Relaxed structures: LiFe6SnGe3

Biaxial strain was applied to LiFe6SnGe3 in the (0001) plane. Positive strain is tensile. The atoms and the rest of the lattice relaxed, so that the only stress is the imposed one.

LiFe6SnGe3 (R3m), spin-polarized, relaxed in PBE (VASP):
{"group": "R3m", "cell": {"a": 5.141, "c": 19.803}, "sites": [["Fe", "9b", 0.0113, 0.5056, 0.1044], ["Fe", "9b", 0.1736, 0.3471, 0.2322], ["Ge", "3a", 0, 0, 0.333], ["Ge", "3a", 0, 0, 0.6702], ["Ge", "3a", 0, 0, 0.8705], ["Li", "3a", 0, 0, 0.9922], ["Sn", "3a", 0, 0, 0.1243]]}

LiFe6SnGe3 (R3m), -0.8% biaxial strain in the (0001) plane, spin-polarized, relaxed in PBEsol (GPAW):
{"group": "R3m", "cell": {"a": 5.013, "c": 19.552}, "sites": [["Fe", "9b", 0.0114, 0.5057, 0.1], ["Fe", "9b", 0.1712, 0.3424, 0.2305], ["Ge", "3a", 0, 0, 0.1298], ["Ge", "3a", 0, 0, 0.33], ["Ge", "3a", 0, 0, 0.6671], ["Li", "3a", 0, 0, 0.007], ["Sn", "3a", 0, 0, 0.8747]]}

LiFe6SnGe3 (R3m), -0.8% biaxial strain in the (0001) plane, spin-polarized, relaxed in PBE (VASP):
{"group": "R3m", "cell": {"a": 5.1, "c": 19.915}, "sites": [["Fe", "9b", 0.0124, 0.5062, 0.1007], ["Fe", "9b", 0.1716, 0.3432, 0.2295], ["Ge", "3a", 0, 0, 0.1296], ["Ge", "3a", 0, 0, 0.3301], ["Ge", "3a", 0, 0, 0.6668], ["Li", "3a", 0, 0, 0.0077], ["Sn", "3a", 0, 0, 0.8753]]}

LiFe6SnGe3 (R3m), -1.6% biaxial strain in the (0001) plane, spin-polarized, relaxed in PBEsol (GPAW):
{"group": "R3m", "cell": {"a": 4.972, "c": 19.693}, "sites": [["Fe", "9b", 0.0101, 0.505, 0.0995], ["Fe", "9b", 0.1705, 0.341, 0.2311], ["Ge", "3a", 0, 0, 0.1298], ["Ge", "3a", 0, 0, 0.3303], ["Ge", "3a", 0, 0, 0.667], ["Li", "3a", 0, 0, 0.0068], ["Sn", "3a", 0, 0, 0.8742]]}

LiFe6SnGe3 (R3m), -1.6% biaxial strain in the (0001) plane, spin-polarized, relaxed in PBE (VASP):
{"group": "R3m", "cell": {"a": 5.059, "c": 20.04}, "sites": [["Fe", "9b", 0.0083, 0.5041, 0.103], ["Fe", "9b", 0.1721, 0.3442, 0.2333], ["Ge", "3a", 0, 0, 0.3334], ["Ge", "3a", 0, 0, 0.6697], ["Ge", "3a", 0, 0, 0.8702], ["Li", "3a", 0, 0, 0.9924], ["Sn", "3a", 0, 0, 0.1253]]}

LiFe6SnGe3 (R3m), -2.4% biaxial strain in the (0001) plane, spin-polarized, relaxed in PBEsol (GPAW):
{"group": "R3m", "cell": {"a": 4.932, "c": 19.846}, "sites": [["Fe", "9b", 0.0065, 0.5032, 0.1015], ["Fe", "9b", 0.1711, 0.3422, 0.2343], ["Ge", "3a", 0, 0, 0.3331], ["Ge", "3a", 0, 0, 0.6694], ["Ge", "3a", 0, 0, 0.8701], ["Li", "3a", 0, 0, 0.9934], ["Sn", "3a", 0, 0, 0.1266]]}

LiFe6SnGe3 (R3m), -2.4% biaxial strain in the (0001) plane, spin-polarized, relaxed in PBE (VASP):
{"group": "R3m", "cell": {"a": 5.018, "c": 20.175}, "sites": [["Fe", "9b", 0.0092, 0.5046, 0.0992], ["Fe", "9b", 0.1699, 0.3398, 0.2314], ["Ge", "3a", 0, 0, 0.1301], ["Ge", "3a", 0, 0, 0.3307], ["Ge", "3a", 0, 0, 0.6664], ["Li", "3a", 0, 0, 0.0074], ["Sn", "3a", 0, 0, 0.8737]]}

LiFe6SnGe3 (R3m), -2.4% biaxial strain in the (0001) plane, other dimensions held, spin-polarized, relaxed in PBEsol (GPAW):
{"group": "R3m", "cell": {"a": 4.932, "c": 19.445}, "sites": [["Fe", "9b", 0.0081, 0.504, 0.1026], ["Fe", "9b", 0.1718, 0.3435, 0.2335], ["Ge", "3a", 0, 0, 0.3329], ["Ge", "3a", 0, 0, 0.6698], ["Ge", "3a", 0, 0, 0.8708], ["Li", "3a", 0, 0, 0.9933], ["Sn", "3a", 0, 0, 0.1251]]}

LiFe6SnGe3 (R3m), -2.4% biaxial strain in the (0001) plane, other dimensions held, spin-polarized, relaxed in PBE (VASP):
{"group": "R3m", "cell": {"a": 5.018, "c": 19.802}, "sites": [["Fe", "9b", 0.0104, 0.5052, 0.0998], ["Fe", "9b", 0.1707, 0.3414, 0.2306], ["Ge", "3a", 0, 0, 0.1296], ["Ge", "3a", 0, 0, 0.3303], ["Ge", "3a", 0, 0, 0.6667], ["Li", "3a", 0, 0, 0.0075], ["Sn", "3a", 0, 0, 0.8749]]}
